Relaxed structures: YP2

In YP2, every Y atom was replaced by Zr or Er. Each began in the structure of YP2, and the atoms and the lattice relaxed within its symmetry.

ZrP2 (P6/mmm), unstable to distortion according to a learned potential, relaxed in PBEsol (VASP):
{"group": "P6/mmm", "cell": {"a": 4.06, "c": 3.347}, "sites": [["P", "2d", "1/3", "2/3", 0.5], ["Zr", "1a", 0, 0, 0]]}

ZrP2 (P6/mmm), held on the lattice of YP2, relaxed in PBEsol (VASP):
{"group": "P6/mmm", "cell": {"a": 4.12, "c": 3.693}, "sites": [["P", "2d", "1/3", "2/3", 0.5], ["Zr", "1a", 0, 0, 0]]}
